Relaxed structures: Ba2Ag2SeTeF2

In Ba2Ag2SeTeF2, a fraction x of the Ba atoms was replaced by Ca. Every composition used one cell of 16 atoms with 4 of these sites, and the atoms and the lattice relaxed.

Ba2Ag2SeTeF2 (P4mm), relaxed in PBEsol (Quantum ESPRESSO):
{"group": "P4mm", "cell": {"a": 4.4, "c": 9.447}, "sites": [["Ag", "2c", 0, 0.5, 0.0015], ["Ba", "1a", 0, 0, 0.6351], ["Ba", "1b", 0.5, 0.5, 0.3246], ["F", "2c", 0, 0.5, 0.4821], ["Se", "1a", 0, 0, 0.1758], ["Te", "1b", 0.5, 0.5, 0.8108]]}

Ba3CaAg4Se2Te2F4 (I4mm), relaxed in PBEsol (Quantum ESPRESSO):
{"group": "I4mm", "cell": {"a": 6.146, "c": 18.651}, "sites": [["Ag", "8c", 0.2449, 0.2449, 0.0032], ["Ba", "2a", 0, 0, 0.6599], ["Ba", "4b", 0, 0.5, 0.316], ["Ca", "2a", 0, 0, 0.177], ["F", "8c", 0.2334, 0.2334, 0.2355], ["Se", "4b", 0, 0.5, 0.0914], ["Te", "2a", 0, 0, 0.4065], ["Te", "2a", 0, 0, 0.9007]]}

Ba3CaAg4Se2Te2F4 (I4mm), relaxed in r2SCAN (VASP):
{"group": "I4mm", "cell": {"a": 6.2, "c": 19.024}, "sites": [["Ag", "8c", 0.245, 0.245, 0.0027], ["Ba", "2a", 0, 0, 0.6613], ["Ba", "4b", 0, 0.5, 0.314], ["Ca", "2a", 0, 0, 0.177], ["F", "8c", 0.2336, 0.2336, 0.236], ["Se", "4b", 0, 0.5, 0.0924], ["Te", "2a", 0, 0, 0.4068], ["Te", "2a", 0, 0, 0.9008]]}

BaCaAg2SeTeF2 (Imm2), relaxed in PBEsol (Quantum ESPRESSO):
{"group": "Imm2", "cell": {"a": 5.983, "b": 6.074, "c": 18.604}, "sites": [["Ag", "8e", 0.2485, 0.2468, 0.9984], ["Ba", "2a", 0, 0, 0.3386], ["Ba", "2b", 0, 0.5, 0.6821], ["Ca", "2a", 0, 0, 0.8224], ["Ca", "2b", 0, 0.5, 0.199], ["F", "8e", 0.2487, 0.2216, 0.7595], ["Se", "2b", 0, 0.5, 0.4061], ["Se", "2b", 0, 0.5, 0.9058], ["Te", "2a", 0, 0, 0.1019], ["Te", "2a", 0, 0, 0.5988]]}

BaCaAg2SeTeF2 (Imm2), relaxed in r2SCAN (VASP):
{"group": "Imm2", "cell": {"a": 6.038, "b": 6.127, "c": 18.945}, "sites": [["Ag", "8e", 0.2481, 0.2471, 0.9991], ["Ba", "2a", 0, 0, 0.3369], ["Ba", "2b", 0, 0.5, 0.6843], ["Ca", "2a", 0, 0, 0.8221], ["Ca", "2b", 0, 0.5, 0.1988], ["F", "8e", 0.249, 0.2219, 0.7592], ["Se", "2b", 0, 0.5, 0.4059], ["Se", "2b", 0, 0.5, 0.9044], ["Te", "2a", 0, 0, 0.1022], ["Te", "2a", 0, 0, 0.5986]]}

BaCa3Ag4Se2Te2F4 (I4mm), relaxed in PBEsol (Quantum ESPRESSO):
{"group": "I4mm", "cell": {"a": 5.86, "c": 18.642}, "sites": [["Ag", "8c", 0.2485, 0.2485, 0.9986], ["Ba", "2a", 0, 0, 0.6637], ["Ca", "2a", 0, 0, 0.179], ["Ca", "4b", 0, 0.5, 0.3085], ["F", "8c", 0.2364, 0.2364, 0.2459], ["Se", "4b", 0, 0.5, 0.095], ["Te", "2a", 0, 0, 0.3947], ["Te", "2a", 0, 0, 0.8911]]}

BaCa3Ag4Se2Te2F4 (I4mm), relaxed in r2SCAN (VASP):
{"group": "I4mm", "cell": {"a": 5.913, "c": 18.987}, "sites": [["Ag", "8c", 0.2484, 0.2484, 0.9983], ["Ba", "2a", 0, 0, 0.6654], ["Ca", "2a", 0, 0, 0.1792], ["Ca", "4b", 0, 0.5, 0.3075], ["F", "8c", 0.2366, 0.2366, 0.2458], ["Se", "4b", 0, 0.5, 0.0957], ["Te", "2a", 0, 0, 0.3953], ["Te", "2a", 0, 0, 0.8911]]}

Ca2Ag2SeTeF2 (P4mm), relaxed in HSE06 (VASP):
{"group": "P4mm", "cell": {"a": 4.098, "c": 9.429}, "sites": [["Ag", "2c", 0, 0.5, 0.0023], ["Ca", "1a", 0, 0, 0.3474], ["Ca", "1b", 0.5, 0.5, 0.6116], ["F", "2c", 0, 0.5, 0.4815], ["Se", "1b", 0.5, 0.5, 0.2011], ["Te", "1a", 0, 0, 0.7859]]}

Ca2Ag2SeTeF2 (P4mm), relaxed in PBEsol (Quantum ESPRESSO):
{"group": "P4mm", "cell": {"a": 4.041, "c": 9.263}, "sites": [["Ag", "2c", 0, 0.5, 0.0039], ["Ca", "1a", 0, 0, 0.612], ["Ca", "1b", 0.5, 0.5, 0.345], ["F", "2c", 0, 0.5, 0.4807], ["Se", "1a", 0, 0, 0.2034], ["Te", "1b", 0.5, 0.5, 0.7841]]}

Ca2Ag2SeTeF2 (P4mm), relaxed in r2SCAN (VASP):
{"group": "P4mm", "cell": {"a": 4.075, "c": 9.449}, "sites": [["Ag", "2c", 0, 0.5, 0.0024], ["Ca", "1a", 0, 0, 0.6108], ["Ca", "1b", 0.5, 0.5, 0.3472], ["F", "2c", 0, 0.5, 0.4814], ["Se", "1a", 0, 0, 0.2036], ["Te", "1b", 0.5, 0.5, 0.7844]]}
